Relaxed structures: NbMoN2

In NbMoN2, every Nb atom was replaced by Ti, V or Hf. Each began in the structure of NbMoN2, and the atoms and the lattice relaxed within its symmetry.

NbMoN2 (Pnnm), relaxed in r2SCAN:
{"group": "Pnnm", "cell": {"a": 4.957, "b": 5.748, "c": 2.915}, "sites": [["Mo", "2a", 0, 0, 0], ["N", "4g", 0.1614, 0.249, 0.5], ["Nb", "2c", 0, 0.5, 0]]}

TiMoN2 (Pnnm), relaxed in r2SCAN:
{"group": "Pnnm", "cell": {"a": 4.923, "b": 5.554, "c": 2.866}, "sites": [["Mo", "2a", 0, 0, 0], ["N", "4g", 0.164, 0.2542, 0.5], ["Ti", "2c", 0, 0.5, 0]]}

VMoN2 (Pnnm), relaxed in r2SCAN:
{"group": "Pnnm", "cell": {"a": 4.851, "b": 5.479, "c": 2.802}, "sites": [["Mo", "2a", 0, 0, 0], ["N", "4g", 0.1645, 0.2558, 0.5], ["V", "2c", 0, 0.5, 0]]}

HfMoN2 (Pnnm), relaxed in r2SCAN:
{"group": "Pnnm", "cell": {"a": 5.072, "b": 5.751, "c": 3.002}, "sites": [["Hf", "2c", 0, 0.5, 0], ["Mo", "2a", 0, 0, 0], ["N", "4g", 0.1609, 0.2503, 0.5]]}

VMoN2 (Pnnm), held on the lattice of NbMoN2, relaxed in PBEsol:
{"group": "Pnnm", "cell": {"a": 4.933, "b": 5.716, "c": 2.89}, "sites": [["Mo", "2a", 0, 0, 0], ["N", "4g", 0.1638, 0.2542, 0.5], ["V", "2c", 0, 0.5, 0]]}

VMoN2 (Pnnm), held on the lattice of NbMoN2, relaxed in r2SCAN:
{"group": "Pnnm", "cell": {"a": 4.957, "b": 5.748, "c": 2.916}, "sites": [["Mo", "2a", 0, 0, 0], ["N", "4g", 0.1633, 0.255, 0.5], ["V", "2c", 0, 0.5, 0]]}
